Crystal record: BaCdS2O8 (R-3)

BaCdS2O8 was modelled from BaMgS2O8 (R-3) by replacing Mg by Cd.

Our DFT code relaxed the cell in r2SCAN, with our DFT code's soft PAW datasets, plane waves to 500 eV, Gaussian smearing of 0.02 eV. That geometry also served for the hybrid HSE06 (our DFT code). A copy was also relaxed with PBEsol (our DFT code).

Computing times, on virtual CPUs of a shared AMD EPYC server
Method | k-points | One run
r2SCAN (our DFT code) | 6×6×6 | 64 s on 1 CPU
PBEsol (our DFT code) | 6×6×6 | 32 s on 1 CPU
SCAN+rVV10 (VASP) | 6×6×6 | not given
r2SCAN+D4 (our DFT code) | 6×6×6 | 36 s on 1 CPU
DD-r2SCANH (VASP) | 3×3×3 | not given
HSE06 (our DFT code) | 3×3×3 | 43 s on 1 CPU
RPA@r2SCAN (VASP) | n/a | not given
HSE06+BSE (VASP) | 5×5×5 | not given
One run is the wall time to compute the 12-atom cell from scratch, at fixed geometry with those k-points, plus any analysis of its bands, orbitals and charges, which differs between methods. One run of DD-r2SCANH (VASP) leaves out the run for its permittivity. Semilocal runs correct the energies, forces and stresses of HSE06 (our DFT code) for a coarse k-mesh, and a single run's time leaves them out. The time of a method with +BSE in its name includes its semilocal bands and screening, but not the run whose gap it borrows. The RPA's time for a cell covers about twenty starts of its program, on the primitive cell and several k-meshes, which count as one run.

The formation energy's elemental references include the S8 molecule. The HSE06 k-mesh is coarse, which can put its gap about 0.05 eV off.

data_BaCdS2O8
_symmetry_space_group_name_H-M 'R-3'
_symmetry_Int_Tables_number 148
_cell_length_a 5.005
_cell_length_b 5.005
_cell_length_c 22.501
_cell_angle_alpha 90
_cell_angle_beta 90
_cell_angle_gamma 120
loop_
_atom_site_label
_atom_site_fract_x
_atom_site_fract_y
_atom_site_fract_z
O1 0 0 0.3145
O2 0.3814 0.056 0.1053
Cd1 0 0 0.5
S1 0 0 0.2485
Ba1 0 0 0

Cd has 6 O at 2.30 Å; S has 4 O at 1.48 to 1.49 Å.

Property | r2SCAN | HSE06 | PBEsol
Band gap (eV) | 5.33 | 6.55 | 4.56
Formation energy (eV/atom) | −1.992 | n/a | −1.895
Volume per atom (Å³) | 13.56 | n/a | 13.39
Mean static permittivity | 8.1 | n/a | 9.1
Bulk modulus (GPa) | n/a | n/a | 55
Harmonic-mean electron mass (m_e) | 0.607 | 0.587 | 0.595

In r2SCAN the gap is indirect; the valence edge is mainly O p; the conduction edge is mainly Cd s and O s. The hybrid DD-r2SCANH in the program VASP disagrees on the band gap, giving 8.78 eV. Excitons were added by the Bethe-Salpeter equation (HSE06+BSE, in VASP), on PBEsol bands moved rigidly to the gap of HSE06. In tests, such excitons' binding energies lay up to 35% above those of published calculations. The ions are held still. In a polar crystal their screening weakens the real binding, at times severalfold if it is well under 1 eV. The equation's k-mesh and limited bands can put its refractive index 5% off, or 10% near the absorption edge. HSE06's gap is often 1 to 3 eV too narrow in a wide-gap crystal, and about 1 eV in a thin film, which puts the excitons too low by as much, and an index up to 15% too high. In HSE06+BSE, the lowest direct exciton's binding energy is 0.92 eV and the mean refractive index at 589 nm is 1.76. The binding energy counts from the smallest direct gap, and that exciton is dark or weak.

At 0 K, r2SCAN finds no imaginary vibration at the zone centre. The RPA's numerical error is about 5 meV per atom in a crystal with a clear gap and 15 in one without, or at times three times that, so it doesn't resolve smaller differences. In RPA@r2SCAN (VASP), at the r2SCAN geometry, this crystal's formation energy from the elements is −1.989 eV/atom.